Relaxed structures: MoP

Biaxial strain was applied to MoP in the (11-20) plane. Positive strain is tensile. The atoms and the rest of the lattice relaxed, so that the only stress is the imposed one.

MoP (P-6m2), relaxed in HSE03 (our DFT code):
{"group": "P-6m2", "cell": {"a": 3.205, "c": 3.174}, "sites": [["Mo", "1e", "2/3", "1/3", 0], ["P", "1b", 0, 0, 0.5]]}

MoP (P-6m2), -3% biaxial strain in the (11-20) plane, relaxed in r2SCAN (our DFT code):
{"group": "Amm2", "cell": {"a": 3.084, "b": 3.323, "c": 5.437}, "sites": [["Mo", "2a", 0, 0, 0.997], ["P", "2b", 0.5, 0, 0.3363]]}

MoP (P-6m2), -3% biaxial strain in the (11-20) plane, relaxed in PBEsol (our DFT code):
{"group": "Amm2", "cell": {"a": 3.076, "b": 3.301, "c": 5.389}, "sites": [["Mo", "2a", 0, 0, 0.9966], ["P", "2b", 0.5, 0, 0.3367]]}

MoP (P-6m2), -3% biaxial strain in the (11-20) plane, relaxed in HSE03 (our DFT code):
{"group": "Amm2", "cell": {"a": 3.078, "b": 3.288, "c": 5.384}, "sites": [["Mo", "2a", 0, 0, 0.9971], ["P", "2b", 0.5, 0, 0.3363]]}

MoP (P-6m2), -3% biaxial strain in the (11-20) plane, relaxed in HSE06 (our DFT code):
{"group": "Amm2", "cell": {"a": 3.078, "b": 3.283, "c": 5.378}, "sites": [["Mo", "2a", 0, 0, 0.9971], ["P", "2b", 0.5, 0, 0.3363]]}

MoP (P-6m2), -3% biaxial strain in the (11-20) plane, relaxed in LDA (CP2K):
{"group": "Amm2", "cell": {"a": 3.062, "b": 3.289, "c": 5.371}, "sites": [["Mo", "2a", 0, 0, 0.9967], ["P", "2b", 0.5, 0, 0.3367]]}

MoP (P-6m2), -1.5% biaxial strain in the (11-20) plane, relaxed in r2SCAN (our DFT code):
{"group": "Amm2", "cell": {"a": 3.131, "b": 3.276, "c": 5.521}, "sites": [["Mo", "2a", 0, 0, 0.9987], ["P", "2b", 0.5, 0, 0.3347]]}

MoP (P-6m2), -1.5% biaxial strain in the (11-20) plane, relaxed in PBEsol (our DFT code):
{"group": "Amm2", "cell": {"a": 3.124, "b": 3.251, "c": 5.473}, "sites": [["Mo", "2a", 0, 0, 0.9985], ["P", "2b", 0.5, 0, 0.3349]]}

MoP (P-6m2), -1.5% biaxial strain in the (11-20) plane, relaxed in HSE03 (our DFT code):
{"group": "Amm2", "cell": {"a": 3.126, "b": 3.243, "c": 5.468}, "sites": [["Mo", "2a", 0, 0, 0.9987], ["P", "2b", 0.5, 0, 0.3347]]}

MoP (P-6m2), -1.5% biaxial strain in the (11-20) plane, relaxed in HSE06 (our DFT code):
{"group": "Amm2", "cell": {"a": 3.125, "b": 3.238, "c": 5.461}, "sites": [["Mo", "2a", 0, 0, 0.9987], ["P", "2b", 0.5, 0, 0.3346]]}

MoP (P-6m2), -1.5% biaxial strain in the (11-20) plane, relaxed in LDA (CP2K):
{"group": "Amm2", "cell": {"a": 3.109, "b": 3.239, "c": 5.454}, "sites": [["Mo", "2a", 0, 0, 0.9985], ["P", "2b", 0.5, 0, 0.3348]]}

MoP (P-6m2), +1.5% biaxial strain in the (11-20) plane, relaxed in r2SCAN (our DFT code):
{"group": "Amm2", "cell": {"a": 3.227, "b": 3.201, "c": 5.69}, "sites": [["Mo", "2a", 0, 0, 0.999], ["P", "2b", 0.5, 0, 0.6677]]}

MoP (P-6m2), +1.5% biaxial strain in the (11-20) plane, relaxed in PBEsol (our DFT code):
{"group": "Amm2", "cell": {"a": 3.219, "b": 3.171, "c": 5.639}, "sites": [["Mo", "2a", 0, 0, 0.9988], ["P", "2b", 0.5, 0, 0.6679]]}

MoP (P-6m2), +1.5% biaxial strain in the (11-20) plane, relaxed in HSE03 (our DFT code):
{"group": "Amm2", "cell": {"a": 3.221, "b": 3.172, "c": 5.634}, "sites": [["Mo", "2a", 0, 0, 0.999], ["P", "2b", 0.5, 0, 0.6677]]}

MoP (P-6m2), +1.5% biaxial strain in the (11-20) plane, relaxed in HSE06 (our DFT code):
{"group": "Amm2", "cell": {"a": 3.22, "b": 3.168, "c": 5.627}, "sites": [["Mo", "2a", 0, 0, 0.999], ["P", "2b", 0.5, 0, 0.6677]]}

MoP (P-6m2), +1.5% biaxial strain in the (11-20) plane, relaxed in LDA (CP2K):
{"group": "Amm2", "cell": {"a": 3.204, "b": 3.16, "c": 5.62}, "sites": [["Mo", "2a", 0, 0, 0.9988], ["P", "2b", 0.5, 0, 0.6679]]}

MoP (P-6m2), +3% biaxial strain in the (11-20) plane, relaxed in r2SCAN (our DFT code):
{"group": "Amm2", "cell": {"a": 3.275, "b": 3.171, "c": 5.774}, "sites": [["Mo", "2a", 0, 0, 0.9982], ["P", "2b", 0.5, 0, 0.6685]]}

MoP (P-6m2), +3% biaxial strain in the (11-20) plane, relaxed in PBEsol (our DFT code):
{"group": "Amm2", "cell": {"a": 3.266, "b": 3.137, "c": 5.723}, "sites": [["Mo", "2a", 0, 0, 0.9979], ["P", "2b", 0.5, 0, 0.6688]]}

MoP (P-6m2), +3% biaxial strain in the (11-20) plane, relaxed in LDA (VASP):
{"group": "Amm2", "cell": {"a": 3.254, "b": 3.126, "c": 5.703}, "sites": [["Mo", "2a", 0, 0, 0.9979], ["P", "2b", 0.5, 0, 0.6688]]}

MoP (P-6m2), +3% biaxial strain in the (11-20) plane, relaxed in HSE03 (our DFT code):
{"group": "Amm2", "cell": {"a": 3.269, "b": 3.143, "c": 5.718}, "sites": [["Mo", "2a", 0, 0, 0.9982], ["P", "2b", 0.5, 0, 0.6685]]}

MoP (P-6m2), +3% biaxial strain in the (11-20) plane, relaxed in HSE06 (our DFT code):
{"group": "Amm2", "cell": {"a": 3.268, "b": 3.14, "c": 5.71}, "sites": [["Mo", "2a", 0, 0, 0.9982], ["P", "2b", 0.5, 0, 0.6684]]}

MoP (P-6m2), +3% biaxial strain in the (11-20) plane, other dimensions held, relaxed in r2SCAN (our DFT code):
{"group": "Amm2", "cell": {"a": 3.275, "b": 3.236, "c": 5.774}, "sites": [["Mo", "2a", 0, 0, 0.999], ["P", "2b", 0.5, 0, 0.6677]]}

MoP (P-6m2), +3% biaxial strain in the (11-20) plane, other dimensions held, relaxed in PBEsol (our DFT code):
{"group": "Amm2", "cell": {"a": 3.266, "b": 3.208, "c": 5.723}, "sites": [["Mo", "2a", 0, 0, 0.9988], ["P", "2b", 0.5, 0, 0.6678]]}

MoP (P-6m2), +3% biaxial strain in the (11-20) plane, other dimensions held, relaxed in HSE03 (our DFT code):
{"group": "Amm2", "cell": {"a": 3.269, "b": 3.205, "c": 5.718}, "sites": [["Mo", "2a", 0, 0, 0.999], ["P", "2b", 0.5, 0, 0.6677]]}

MoP (P-6m2), +3% biaxial strain in the (11-20) plane, other dimensions held, relaxed in HSE06 (our DFT code):
{"group": "Amm2", "cell": {"a": 3.268, "b": 3.201, "c": 5.71}, "sites": [["Mo", "2a", 0, 0, 0.999], ["P", "2b", 0.5, 0, 0.6677]]}

MoP (P-6m2), +3% biaxial strain in the (11-20) plane, other dimensions held, relaxed in LDA (CP2K):
{"group": "Amm2", "cell": {"a": 3.251, "b": 3.197, "c": 5.703}, "sites": [["Mo", "2a", 0, 0, 0.9988], ["P", "2b", 0.5, 0, 0.6678]]}
